Relaxed structures: CdZnS2

A uniaxial stress strained CdZnS2 along [1-100]. Positive strain is tensile. Indices refer to the conventional cell of the ordered crystal (P3m1). The atoms and the rest of the lattice relaxed, so that the only stress is the imposed one.

CdZnS2 (P3m1), relaxed in PBE (VASP):
{"group": "P3m1", "cell": {"a": 4.008, "c": 6.63}, "sites": [["Cd", "1b", "1/3", "2/3", 0.5065], ["S", "1a", 0, 0, 0.3549], ["S", "1b", "1/3", "2/3", 0.8922], ["Zn", "1a", 0, 0, 0.0004]]}

CdZnS2 (P3m1), -0.75% uniaxial strain along [1-100], relaxed in PBE (VASP):
{"group": "Cm", "cell": {"a": 6.89, "b": 4.021, "c": 6.639, "beta": 90.01}, "sites": [["Cd", "2a", 0.5, 0.5, 0.4931], ["S", "2a", 0.0014, 0, 0.108], ["S", "2a", 0.1648, 0.5, 0.6455], ["Zn", "2a", 0.1671, 0.5, 0.9994]]}

CdZnS2 (P3m1), +0.75% uniaxial strain along [1-100], relaxed in PBE (VASP):
{"group": "Cm", "cell": {"a": 6.994, "b": 3.995, "c": 6.62, "beta": 90.01}, "sites": [["Cd", "2a", 0.5, 0.5, 0.494], ["S", "2a", 0.0013, 0, 0.1075], ["S", "2a", 0.3316, 0, 0.6446], ["Zn", "2a", 0.3338, 0, 0.9998]]}

CdZnS2 (P3m1), +1.5% uniaxial strain along [1-100], relaxed in PBE (VASP):
{"group": "Cm", "cell": {"a": 7.046, "b": 3.983, "c": 6.61, "beta": 90.02}, "sites": [["Cd", "2a", 0.4998, 0.5, 0.4945], ["S", "2a", 0.0026, 0, 0.1072], ["S", "2a", 0.3298, 0, 0.6442], ["Zn", "2a", 0.3344, 0, 0]]}

CdZnS2 (P3m1), +1.5% uniaxial strain along [1-100], other dimensions held, relaxed in PBE (VASP):
{"group": "Cm", "cell": {"a": 7.046, "b": 4.008, "c": 6.63, "beta": 90.0}, "sites": [["Cd", "2a", 0.5, 0.5, 0.4948], ["S", "2a", 0.0017, 0, 0.1074], ["S", "2a", 0.331, 0, 0.6441], ["Zn", "2a", 0.334, 0, 0.9998]]}
